Relaxed structures: HgS

A uniaxial stress strained HgS along [0001]. Positive strain is tensile. The atoms and the rest of the lattice relaxed, so that the only stress is the imposed one.

HgS (P3221), relaxed in SCAN+rVV10 (VASP):
{"group": "P3_221", "cell": {"a": 4.226, "c": 9.538}, "sites": [["Hg", "3a", 0, 0.2614, "1/3"], ["S", "3b", 0, 0.5215, "5/6"]]}

HgS (P3221), -0.75% uniaxial strain along [0001], relaxed in r2SCAN+D3(BJ) (VASP):
{"group": "P3_221", "cell": {"a": 4.195, "c": 9.484}, "sites": [["Hg", "3a", 0, 0.2767, "1/3"], ["S", "3b", 0, 0.5087, "5/6"]]}

HgS (P3221), -0.75% uniaxial strain along [0001], relaxed in rev-vdW-DF2 (Quantum ESPRESSO):
{"group": "P3_221", "cell": {"a": 4.207, "c": 9.469}, "sites": [["Hg", "3a", 0, 0.2829, "1/3"], ["S", "3b", 0, 0.5032, "5/6"]]}

HgS (P3221), -0.75% uniaxial strain along [0001], relaxed in r2SCAN+rVV10 (VASP):
{"group": "P3_221", "cell": {"a": 4.185, "c": 9.48}, "sites": [["Hg", "3a", 0, 0.2805, "1/3"], ["S", "3b", 0, 0.5055, "5/6"]]}

HgS (P3221), -0.75% uniaxial strain along [0001], relaxed in SCAN+rVV10 (VASP):
{"group": "P3_221", "cell": {"a": 4.238, "c": 9.465}, "sites": [["Hg", "3a", 0, 0.263, "1/3"], ["S", "3b", 0, 0.5203, "5/6"]]}

HgS (P3221), +0.75% uniaxial strain along [0001], relaxed in r2SCAN+D3(BJ) (VASP):
{"group": "P3_221", "cell": {"a": 4.174, "c": 9.628}, "sites": [["Hg", "3a", 0, 0.2721, "1/3"], ["S", "3b", 0, 0.5118, "5/6"]]}

HgS (P3221), +0.75% uniaxial strain along [0001], relaxed in rev-vdW-DF2 (Quantum ESPRESSO):
{"group": "P3_221", "cell": {"a": 4.186, "c": 9.613}, "sites": [["Hg", "3a", 0, 0.2787, "1/3"], ["S", "3b", 0, 0.506, "5/6"]]}

HgS (P3221), +0.75% uniaxial strain along [0001], relaxed in SCAN+rVV10 (VASP):
{"group": "P3_221", "cell": {"a": 4.212, "c": 9.608}, "sites": [["Hg", "3a", 0, 0.2606, "1/3"], ["S", "3b", 0, 0.5225, "5/6"]]}

HgS (P3221), +1.5% uniaxial strain along [0001], relaxed in r2SCAN+D3(BJ) (VASP):
{"group": "P3_221", "cell": {"a": 4.164, "c": 9.699}, "sites": [["Hg", "3a", 0, 0.2696, "1/3"], ["S", "3b", 0, 0.5134, "5/6"]]}

HgS (P3221), +1.5% uniaxial strain along [0001], relaxed in rev-vdW-DF2 (Quantum ESPRESSO):
{"group": "P3_221", "cell": {"a": 4.176, "c": 9.684}, "sites": [["Hg", "3a", 0, 0.2762, "1/3"], ["S", "3b", 0, 0.5077, "5/6"]]}

HgS (P3221), +1.5% uniaxial strain along [0001], relaxed in SCAN+rVV10 (VASP):
{"group": "P3_221", "cell": {"a": 4.199, "c": 9.68}, "sites": [["Hg", "3a", 0, 0.2597, "1/3"], ["S", "3b", 0, 0.5237, "5/6"]]}

HgS (P3221), +1.5% uniaxial strain along [0001], other dimensions held, relaxed in r2SCAN+D3(BJ) (VASP):
{"group": "P3_221", "cell": {"a": 4.184, "c": 9.699}, "sites": [["Hg", "3a", 0, 0.2665, "1/3"], ["S", "3b", 0, 0.5164, "5/6"]]}

HgS (P3221), +1.5% uniaxial strain along [0001], other dimensions held, relaxed in rev-vdW-DF2 (Quantum ESPRESSO):
{"group": "P3_221", "cell": {"a": 4.196, "c": 9.684}, "sites": [["Hg", "3a", 0, 0.273, "1/3"], ["S", "3b", 0, 0.5107, "5/6"]]}

HgS (P3221), +1.5% uniaxial strain along [0001], other dimensions held, relaxed in SCAN+rVV10 (VASP):
{"group": "P3_221", "cell": {"a": 4.225, "c": 9.68}, "sites": [["Hg", "3a", 0, 0.2568, "1/3"], ["S", "3b", 0, 0.5262, "5/6"]]}
